Relaxed structures: Co2Pd7Ni5

The amount of Ag in Co2Pd7Ni5 was varied, by putting it in place of one Ni atom (site 5 of 5) in cells of 42 and 14 atoms. In each cell the atoms and the lattice relaxed.

Co2Pd7Ni5 (P3m1), spin-polarized, relaxed in HISS:
{"group": "P3m1", "cell": {"a": 2.737, "c": 29.745}, "sites": [["Co", "1a", 0, 0, 0.2518], ["Co", "1a", 0, 0, 0.8111], ["Ni", "1a", 0, 0, 0.1094], ["Ni", "1a", 0, 0, 0.538], ["Ni", "1c", "2/3", "1/3", 0.4722], ["Ni", "1c", "2/3", "1/3", 0.6035], ["Ni", "1c", "2/3", "1/3", 0.7451], ["Pd", "1a", 0, 0, 0.4041], ["Pd", "1a", 0, 0, 0.6727], ["Pd", "1a", 0, 0, 0.9629], ["Pd", "1c", "2/3", "1/3", 0.0418], ["Pd", "1c", "2/3", "1/3", 0.1793], ["Pd", "1c", "2/3", "1/3", 0.3246], ["Pd", "1c", "2/3", "1/3", 0.8835]]}

Ag substituting for Ni (site 5 of 5) in Co2Pd7Ni5 (P3m1), 6.67% Ag, spin-polarized, relaxed in r2SCAN:
{"group": "P31m", "cell": {"a": 4.652, "c": 29.688}, "sites": [["Ag", "1a", 0, 0, 0.7486], ["Co", "3c", 0, 0.3325, 0.2532], ["Co", "3c", 0, 0.3957, 0.8122], ["Ni", "1a", 0, 0, 0.4744], ["Ni", "1a", 0, 0, 0.601], ["Ni", "2b", "1/3", "2/3", 0.4744], ["Ni", "2b", "1/3", "2/3", 0.6006], ["Ni", "2b", "1/3", "2/3", 0.745], ["Ni", "3c", 0, 0.3331, 0.5364], ["Ni", "3c", 0, 0.3341, 0.1108], ["Pd", "1a", 0, 0, 0.0419], ["Pd", "1a", 0, 0, 0.1828], ["Pd", "1a", 0, 0, 0.3232], ["Pd", "1a", 0, 0, 0.8766], ["Pd", "2b", "1/3", "2/3", 0.0418], ["Pd", "2b", "1/3", "2/3", 0.183], ["Pd", "2b", "1/3", "2/3", 0.323], ["Pd", "2b", "1/3", "2/3", 0.8844], ["Pd", "3c", 0, 0.3309, 0.9621], ["Pd", "3c", 0, 0.3334, 0.4034], ["Pd", "3c", 0, 0.3364, 0.6709]]}

Ag substituting for Ni (site 5 of 5) in Co2Pd7Ni5 (P3m1), 6.67% Ag, spin-polarized, relaxed in PBEsol:
{"group": "P31m", "cell": {"a": 4.607, "c": 29.455}, "sites": [["Ag", "1a", 0, 0, 0.7485], ["Co", "3c", 0, 0.3324, 0.2532], ["Co", "3c", 0, 0.3806, 0.8125], ["Ni", "1a", 0, 0, 0.4737], ["Ni", "1a", 0, 0, 0.6005], ["Ni", "2b", "1/3", "2/3", 0.4739], ["Ni", "2b", "1/3", "2/3", 0.6], ["Ni", "2b", "1/3", "2/3", 0.7458], ["Ni", "3c", 0, 0.332, 0.537], ["Ni", "3c", 0, 0.3353, 0.1115], ["Pd", "1a", 0, 0, 0.0414], ["Pd", "1a", 0, 0, 0.1827], ["Pd", "1a", 0, 0, 0.3232], ["Pd", "1a", 0, 0, 0.878], ["Pd", "2b", "1/3", "2/3", 0.0409], ["Pd", "2b", "1/3", "2/3", 0.1829], ["Pd", "2b", "1/3", "2/3", 0.3231], ["Pd", "2b", "1/3", "2/3", 0.8841], ["Pd", "3c", 0, 0.3311, 0.9618], ["Pd", "3c", 0, 0.3335, 0.4028], ["Pd", "3c", 0, 0.3363, 0.6715]]}

Ag substituting for Ni (site 5 of 5) in Co2Pd7Ni5 (P3m1), 6.67% Ag, spin-polarized, relaxed in r2SCAN+rVV10:
{"group": "P31m", "cell": {"a": 4.63, "c": 29.576}, "sites": [["Ag", "1a", 0, 0, 0.7485], ["Co", "3c", 0, 0.3336, 0.2532], ["Co", "3c", 0, 0.3918, 0.8123], ["Ni", "1a", 0, 0, 0.4742], ["Ni", "1a", 0, 0, 0.6011], ["Ni", "2b", "1/3", "2/3", 0.4743], ["Ni", "2b", "1/3", "2/3", 0.6006], ["Ni", "2b", "1/3", "2/3", 0.745], ["Ni", "3c", 0, 0.3325, 0.5364], ["Ni", "3c", 0, 0.3338, 0.1108], ["Pd", "1a", 0, 0, 0.0418], ["Pd", "1a", 0, 0, 0.1829], ["Pd", "1a", 0, 0, 0.3231], ["Pd", "1a", 0, 0, 0.8772], ["Pd", "2b", "1/3", "2/3", 0.0416], ["Pd", "2b", "1/3", "2/3", 0.1829], ["Pd", "2b", "1/3", "2/3", 0.3232], ["Pd", "2b", "1/3", "2/3", 0.8845], ["Pd", "3c", 0, 0.331, 0.9621], ["Pd", "3c", 0, 0.3334, 0.4032], ["Pd", "3c", 0, 0.3364, 0.671]]}

Ag substituting for Ni (site 5 of 5) in Co2Pd7Ni5 (P3m1), 20% Ag, spin-polarized, relaxed in r2SCAN:
14
Lattice="2.6977 0 0 -1.3489 2.3363 0 0 0 30.1209" pbc="T T T"
Pd 1.349 0.779 1.379
Ni 0 0 3.418
Pd 1.349 0.779 5.556
Co 0 0 7.632
Pd 1.349 0.779 9.705
Pd 0 0 12.079
Ni 1.349 0.779 14.133
Ni 0 0 16.046
Ni 1.349 0.779 17.877
Pd 0 0 19.989
Ag 1.349 0.779 22.419
Co 0 0 24.703
Pd 1.349 0.779 26.773
Pd 0 0 29.135

Ag substituting for Ni (site 5 of 5) in Co2Pd7Ni5 (P3m1), 20% Ag, spin-polarized, relaxed in PBEsol:
14
Lattice="2.6731 0 0 -1.3366 2.315 0 0 0 29.8051" pbc="T T T"
Pd 1.337 0.772 1.329
Ni 0 0 3.393
Pd 1.337 0.772 5.487
Co 0 0 7.55
Pd 1.337 0.772 9.598
Pd 0 0 11.938
Ni 1.337 0.772 14.018
Ni 0 0 15.868
Ni 1.337 0.772 17.716
Pd 0 0 19.805
Ag 1.337 0.772 22.207
Co 0 0 24.448
Pd 1.337 0.772 26.473
Pd 0 0 28.805

Ag substituting for Ni (site 5 of 5) in Co2Pd7Ni5 (P3m1), 20% Ag, spin-polarized, relaxed in r2SCAN+rVV10:
14
Lattice="2.6858 0 0 -1.3429 2.326 0 0 0 29.983" pbc="T T T"
Pd 1.343 0.775 1.365
Ni 0 0 3.4
Pd 1.343 0.775 5.527
Co 0 0 7.596
Pd 1.343 0.775 9.663
Pd 0 0 12.021
Ni 1.343 0.775 14.07
Ni 0 0 15.975
Ni 1.343 0.775 17.803
Pd 0 0 19.907
Ag 1.343 0.775 22.318
Co 0 0 24.587
Pd 1.343 0.775 26.652
Pd 0 0 28.999
